InAl2SeS2 (C2/m)

InAl2SeS2 was built from GaAl2Te3 (C2/m) by replacing Ga by In, then replacing Te by S, then replacing 33.3% of the S by Se in an ordered pattern.

How was it computed?
The geometry is from r2SCAN+D3(BJ) (our DFT code, 500 eV cutoff) under symmetry constraints. Values from the hybrid HSE06+D3(BJ) (our DFT code) and rVV10 (our DFT code) follow a separate relaxation.

Computing times, on virtual CPUs of a shared AMD EPYC server
Method | k-points | One run
r2SCAN+D3(BJ) (our DFT code) | 7×7×3 | 98 s on 1 CPU
rVV10 (our DFT code) | 7×7×3 | 66 s on 1 CPU
TASK (GPAW) | 7×7×3 | not given
HSE06+D3(BJ) (our DFT code) | 4×4×2 | 69 s on 2 CPUs
One run is the wall time to compute the 12-atom cell from scratch, at fixed geometry with those k-points, plus any analysis of its bands, orbitals and charges, which differs between methods. Semilocal runs correct the energies, forces and stresses of HSE06+D3(BJ) (our DFT code) for a coarse k-mesh, and a single run's time leaves them out.

The formation energy's elemental references include the S8 molecule. HSE06+D3(BJ) (our DFT code): In tests on layered crystals, this functional made a layer's own lattice about 1% too small, and put the layers about 3% too close. The HSE06+D3(BJ) k-mesh is coarse, which can put its gap about 0.05 eV off.

What does the calculation predict?
Method | Band gap (eV) | Formation energy (eV/atom) | Volume per atom (Å³) | Bulk modulus (GPa)
r2SCAN+D3(BJ) | 1.86 | −0.865 | 24.70 | n/a
HSE06+D3(BJ) | 2.06 | −0.832 | 23.43 | 32
rVV10 | 1.40 | −0.779 | 25.22 | 27

In r2SCAN+D3(BJ) the gap is indirect.

What is known of its stability?
At 0 K, r2SCAN+D3(BJ) finds no imaginary vibration at the zone centre. Its r2SCAN+D3(BJ) energy of mixing from InAl2S3 and InAl2Se3 in the C2/m structure is −4 meV/atom.

Where are the atoms?
The crystal is monoclinic (C2/m). Its primitive cell in POSCAR format:
InAl2SeS2
1.0
0 -3.6692 0
-8.6137 1.8346 -0.2537
2.5781 0 -9.3025
Al In S Se
4 2 4 2
Direct
0.8776 0.7552 0.5714
0.1224 0.2448 0.4286
0.5693 0.1386 0.0863
0.4307 0.8614 0.9137
0.7518 0.5036 0.6825
0.2482 0.4964 0.3175
0.852 0.7041 0.9344
0.148 0.2959 0.0656
0.5506 0.1011 0.3247
0.4494 0.8989 0.6753
0.8584 0.7169 0.3174
0.1416 0.2831 0.6826